SrIn2S4 (Cccm)

SrIn2S4 was modelled from SrIn2Te4 (Cccm) by replacing Te by S.

Structure relaxed by PBE in the program Quantum ESPRESSO. Also run on that structure: the hybrid HSEsol (VASP) and mBJ (VASP). Relaxed separately: the machine-learned potential PET-OMat-S.

Computing times, on virtual CPUs of a shared server
Method | k-points | One run
PBE (Quantum ESPRESSO) | 5×5×3 | 4.8 min on 8 CPUs
mBJ (VASP) | 5×5×3 | not given
HSEsol (VASP) | 3×3×2 | not given
PET-OMat-S | n/a | under 1 s on 1 CPU
One run is the wall time to compute the 14-atom cell from scratch, at fixed geometry with those k-points, plus any analysis of its bands, orbitals and charges, which differs between methods.

The formation energy's elemental references include the S8 molecule. In mBJ, the valence edge lies off the points of symmetry and was only roughly located, which at times puts the hole mass 10% or more off.

Property | Method and value
Band gap (eV) | PBE gives 2.15, HSEsol gives 3.05, mBJ gives 3.21
Formation energy (eV/atom) | PBE gives −1.052, PET-OMat-S gives −1.052
Volume per atom (Å³) | PBE gives 26.86, PET-OMat-S gives 26.88
Bulk modulus (GPa) | PET-OMat-S gives 31
Harmonic-mean electron mass (m_e) | PBE gives 0.272, mBJ gives 0.382
Harmonic-mean hole mass (m_e) | mBJ gives 1.06

In PBE the gap is nearly direct; the valence edge is mainly S p; the conduction edge is mainly S p, S s and In s.

At 0 K, PET-OMat-S finds no imaginary vibration in a supercell of 56 atoms.

{"space_group": "Cccm (No. 66)", "abc_angstrom": [6.61, 10.61, 10.725], "angles": [90, 90, 90], "sites": [["Sr", "4b", 0, 0.5, 0.25], ["In", "8l", 0.0029, 0.7772, 0], ["S", "8l", 0.2853, 0.0757, 0], ["S", "8k", 0.25, 0.25, 0.3244]]}

Sr has 8 S at 3.14 to 3.23 Å; In has 4 S at 2.46 to 2.58 Å.